Relaxed structures: MgSc2Fe

Films of MgSc2Fe with (110) faces were cut to different thicknesses. Each has the bulk's composition, and bare surfaces. Indices refer to the conventional cell of the ordered crystal (P4/mmm). The in-plane lattice was held at the bulk's, and all atoms relaxed.

MgSc2Fe (P4/mmm), relaxed in r2SCAN+rVV10:
{"group": "P4/mmm", "cell": {"a": 3.144, "c": 7.73}, "sites": [["Fe", "1a", 0, 0, 0], ["Mg", "1b", 0, 0, 0.5], ["Sc", "2h", 0.5, 0.5, 0.1911]]}

The (110) surface of MgSc2Fe (P4/mmm), 4.4 Å film, spin-polarized, relaxed in r2SCAN:
8
Lattice="4.458 0 0 0 7.7608 0 0 0 15.1969" pbc="T T F"
Sc 0 1.628 6.331
Sc 0 6.133 6.331
Mg 2.229 3.88 6.606
Fe 2.229 0 7.021
Fe 0 0 8.175
Mg 0 3.88 8.591
Sc 2.229 1.628 8.866
Sc 2.229 6.133 8.866

The (110) surface of MgSc2Fe (P4/mmm), 4.4 Å film, spin-polarized, relaxed in PBEsol:
8
Lattice="4.3938 0 0 0 7.7846 0 0 0 15.1969" pbc="T T F"
Sc 0 1.611 6.382
Sc 0 6.174 6.382
Mg 2.197 3.892 6.598
Fe 2.197 0 7.201
Fe 0 0 7.996
Mg 0 3.892 8.598
Sc 2.197 1.611 8.815
Sc 2.197 6.174 8.815

The (110) surface of MgSc2Fe (P4/mmm), 4.4 Å film, spin-polarized, relaxed in r2SCAN+rVV10:
8
Lattice="4.4468 0 0 0 7.7299 0 0 0 15.1969" pbc="T T F"
Sc 0 1.63 6.32
Sc 0 6.1 6.32
Mg 2.223 3.865 6.584
Fe 2.223 0 7.026
Fe 0 0 8.171
Mg 0 3.865 8.613
Sc 2.223 1.63 8.877
Sc 2.223 6.1 8.877

The (110) surface of MgSc2Fe (P4/mmm), 6.6 Å film, relaxed in r2SCAN:
12
Lattice="4.458 0 0 0 7.7608 0 0 0 17.3938" pbc="T T F"
Sc 0 1.459 6.451
Mg 2.229 3.88 6.532
Sc 0 6.302 6.451
Fe 2.229 0 6.681
Fe 0 0 8.697
Sc 2.229 1.485 8.697
Mg 0 3.88 8.697
Sc 2.229 6.275 8.697
Fe 2.229 0 10.713
Sc 0 1.459 10.943
Mg 2.229 3.88 10.861
Sc 0 6.302 10.943

The (110) surface of MgSc2Fe (P4/mmm), 6.6 Å film, relaxed in PBEsol:
12
Lattice="4.3938 0 0 0 7.7846 0 0 0 17.3938" pbc="T T F"
Sc 0 1.44 6.473
Mg 2.197 3.892 6.51
Sc 0 6.345 6.473
Fe 2.197 0 6.737
Fe 0 0 8.697
Sc 2.197 1.49 8.697
Mg 0 3.892 8.697
Sc 2.197 6.295 8.697
Fe 2.197 0 10.657
Sc 0 1.44 10.921
Mg 2.197 3.892 10.884
Sc 0 6.345 10.921

The (110) surface of MgSc2Fe (P4/mmm), 6.6 Å film, relaxed in r2SCAN+rVV10:
12
Lattice="4.4468 0 0 0 7.7299 0 0 0 17.3938" pbc="T T F"
Sc 0 1.456 6.45
Sc 0 6.274 6.45
Mg 2.223 3.865 6.527
Fe 2.223 0 6.685
Fe 0 0 8.697
Sc 2.223 1.483 8.697
Mg 0 3.865 8.697
Sc 2.223 6.246 8.697
Fe 2.223 0 10.709
Sc 0 1.456 10.944
Mg 2.223 3.865 10.867
Sc 0 6.274 10.944

The (110) surface of MgSc2Fe (P4/mmm), 8.8 Å film, relaxed in r2SCAN:
16
Lattice="4.458 0 0 0 7.7608 0 0 0 19.5907" pbc="T T F"
Sc 0 1.458 6.432
Sc 0 6.303 6.432
Mg 2.229 3.88 6.506
Fe 2.229 0 6.693
Mg 0 3.88 8.645
Fe 0 0 8.657
Sc 2.229 1.48 8.68
Sc 2.229 6.281 8.68
Fe 2.229 0 10.934
Sc 0 1.48 10.91
Mg 2.229 3.88 10.945
Sc 0 6.281 10.91
Fe 0 0 12.898
Mg 0 3.88 13.085
Sc 2.229 1.458 13.159
Sc 2.229 6.303 13.159

The (110) surface of MgSc2Fe (P4/mmm), 8.8 Å film, relaxed in PBEsol:
16
Lattice="4.3938 0 0 0 7.7846 0 0 0 19.5907" pbc="T T F"
Sc 0 1.435 6.471
Mg 2.197 3.892 6.496
Sc 0 6.35 6.471
Fe 2.197 0 6.76
Fe 0 0 8.668
Sc 2.197 1.48 8.695
Mg 0 3.892 8.652
Sc 2.197 6.305 8.695
Fe 2.197 0 10.922
Sc 0 1.48 10.895
Mg 2.197 3.892 10.939
Sc 0 6.305 10.895
Fe 0 0 12.831
Sc 2.197 1.435 13.12
Mg 0 3.892 13.094
Sc 2.197 6.35 13.12

The (110) surface of MgSc2Fe (P4/mmm), 8.8 Å film, relaxed in r2SCAN+rVV10:
16
Lattice="4.4468 0 0 0 7.7299 0 0 0 19.5907" pbc="T T F"
Sc 0 1.455 6.433
Sc 0 6.274 6.433
Mg 2.223 3.865 6.499
Fe 2.223 0 6.698
Mg 0 3.865 8.645
Fe 0 0 8.66
Sc 2.223 1.479 8.683
Sc 2.223 6.251 8.683
Fe 2.223 0 10.931
Sc 0 1.479 10.907
Mg 2.223 3.865 10.946
Sc 0 6.251 10.907
Fe 0 0 12.893
Mg 0 3.865 13.091
Sc 2.223 1.455 13.157
Sc 2.223 6.274 13.157

The (110) surface of MgSc2Fe (P4/mmm), 11.0 Å film, relaxed in r2SCAN:
20
Lattice="4.458 0 0 0 7.7608 0 0 0 21.7875" pbc="T T F"
Sc 0 1.464 6.414
Sc 0 6.297 6.414
Mg 2.229 3.88 6.491
Fe 2.229 0 6.667
Mg 0 3.88 8.62
Fe 0 0 8.661
Sc 2.229 1.485 8.658
Sc 2.229 6.276 8.658
Fe 2.229 0 10.894
Sc 0 1.473 10.894
Mg 2.229 3.88 10.894
Sc 0 6.288 10.894
Fe 0 0 13.127
Sc 2.229 1.485 13.129
Sc 2.229 6.276 13.129
Mg 0 3.88 13.167
Fe 2.229 0 15.12
Mg 2.229 3.88 15.296
Sc 0 1.464 15.374
Sc 0 6.297 15.374

The (110) surface of MgSc2Fe (P4/mmm), 11.0 Å film, relaxed in PBEsol:
20
Lattice="4.3938 0 0 0 7.7846 0 0 0 21.7875" pbc="T T F"
Sc 0 1.437 6.459
Mg 2.197 3.892 6.499
Sc 0 6.347 6.459
Fe 2.197 0 6.755
Mg 0 3.892 8.641
Fe 0 0 8.686
Sc 2.197 1.483 8.688
Sc 2.197 6.301 8.688
Fe 2.197 0 10.894
Sc 0 1.464 10.894
Mg 2.197 3.892 10.894
Sc 0 6.321 10.894
Fe 0 0 13.102
Sc 2.197 1.483 13.1
Mg 0 3.892 13.146
Sc 2.197 6.301 13.1
Fe 2.197 0 15.032
Sc 0 1.437 15.329
Mg 2.197 3.892 15.289
Sc 0 6.347 15.329

The (110) surface of MgSc2Fe (P4/mmm), 11.0 Å film, relaxed in r2SCAN+rVV10:
20
Lattice="4.4468 0 0 0 7.7299 0 0 0 21.7875" pbc="T T F"
Sc 0 1.461 6.418
Sc 0 6.269 6.418
Mg 2.223 3.865 6.487
Fe 2.223 0 6.675
Mg 0 3.865 8.623
Fe 0 0 8.666
Sc 2.223 1.483 8.664
Sc 2.223 6.247 8.664
Fe 2.223 0 10.894
Sc 0 1.471 10.894
Mg 2.223 3.865 10.894
Sc 0 6.259 10.894
Fe 0 0 13.121
Sc 2.223 1.483 13.124
Sc 2.223 6.247 13.124
Mg 0 3.865 13.164
Fe 2.223 0 15.113
Mg 2.223 3.865 15.3
Sc 0 1.461 15.37
Sc 0 6.269 15.37
